Computed properties of CaAuAs (P63mc)

The starting structure is a calculated one from the Alexandria database (agm002141090).

Method
We optimised the atoms and lattice with plane-wave PBEsol in VASP, keeping the symmetry.

Computing times, on virtual CPUs of a shared Intel Xeon server
Method | k-points | One run
PBEsol (VASP) | 10×10×5 | not given
r2SCAN (GPAW) | 10×10×5 | 3 min on 4 CPUs
MS-B86bl (VASP) | 10×10×5 | not given
HSE06 (VASP) | 10×10×6 | not given
One run is the wall time to compute the 6-atom cell from scratch, at fixed geometry with those k-points, plus any analysis of its bands, orbitals and charges, which differs between methods. HSE06 (VASP) takes its exact exchange from every second k-point along each axis.

Structure
{"space_group": "P63mc (No. 186)", "abc_angstrom": [4.386, 4.386, 7.815], "angles": [90, 90, 120], "sites": [["Ca", "2a", 0, 0, 0.4995], ["As", "2b", 0.6667, 0.3333, 0.2658], ["Au", "2b", 0.3333, 0.6667, 0.2374]]}

Properties
Property | PBEsol
Formation energy (eV/atom) | −0.886
Volume per atom (Å³) | 21.70
Bulk modulus (GPa) | 64
Shear modulus (GPa) | 33
Debye temperature from elasticity (K) | 243
Highest TO phonon at Γ (cm⁻¹) | 224

It has no band gap in PBEsol. It has none in HSE06 either.

Experiment
A sample of this composition has been made, with a cell that fits P63/mmc (Malick et al., 2022).

Stability
At 0 K, PBEsol finds no imaginary vibration at the zone centre. r2SCAN in the program GPAW and MS-B86bl in the program VASP relax the crystal into a higher symmetry, or very nearly so.